Orthorhombic Mg2AgAuS4 from first principles

This crystal was built from MgAgO2 (Cmmm) by replacing 50% of the Ag by Au in an ordered pattern, then replacing O by S.

Method
r2SCAN: meta-GGA DFT (VASP), gave the structure
HSE06: hybrid DFT (VASP), at the r2SCAN geometry
PBEsol: plane-wave DFT (GPAW), relaxed for itself
MACE-MPA-0: machine-learned potential, relaxed for itself

Computing times, on virtual CPUs of a shared Intel Xeon server
Method | k-points | One run
r2SCAN (VASP) | 5×5×8 | not given
r2SCAN (GPAW) | 5×5×8 | 3.9 min on 8 CPUs
PBEsol (GPAW) | 5×5×8 | 2.8 min on 4 CPUs
MS1 (VASP) | 5×5×8 | not given
HSE06 (VASP) | 3×3×4 | not given
MACE-MPA-0 | n/a | under 1 s on 1 CPU
One run is the wall time to compute the 8-atom cell from scratch, at fixed geometry with those k-points, plus any analysis of its bands, orbitals and charges, which differs between methods.

The formation energy's elemental references include the S8 molecule.

Properties
Band gap (eV): r2SCAN gives 0.22, HSE06 gives 0.71, PBEsol gives 0.19
Formation energy (eV/atom): r2SCAN gives −0.787, PBEsol gives −0.670, MACE-MPA-0 gives −0.625
Volume per atom (Å³): r2SCAN gives 20.25, PBEsol gives 20.03, MACE-MPA-0 gives 20.90
Bulk modulus (GPa): MACE-MPA-0 gives 59

Stability
At 0 K, MACE-MPA-0 finds no imaginary vibration in a supercell of 16 atoms.

Structure
The crystal is orthorhombic (Cmmm). Its primitive cell in extended XYZ format, in Å:
8
Lattice="3.3443 -6.6509 0 3.3443 6.6509 0 0 0 3.6413" pbc="T T T"
S 3.344 -4.309 0
S 3.344 4.309 0
S 3.344 -1.5 1.821
S 3.344 1.5 1.821
Mg 1.672 3.325 1.821
Mg 1.672 -3.325 1.821
Au 0 0 0
Ag 3.344 0 0

Mg has 6 S at 2.48 to 2.66 Å; Ag has 4 S at 2.36 Å.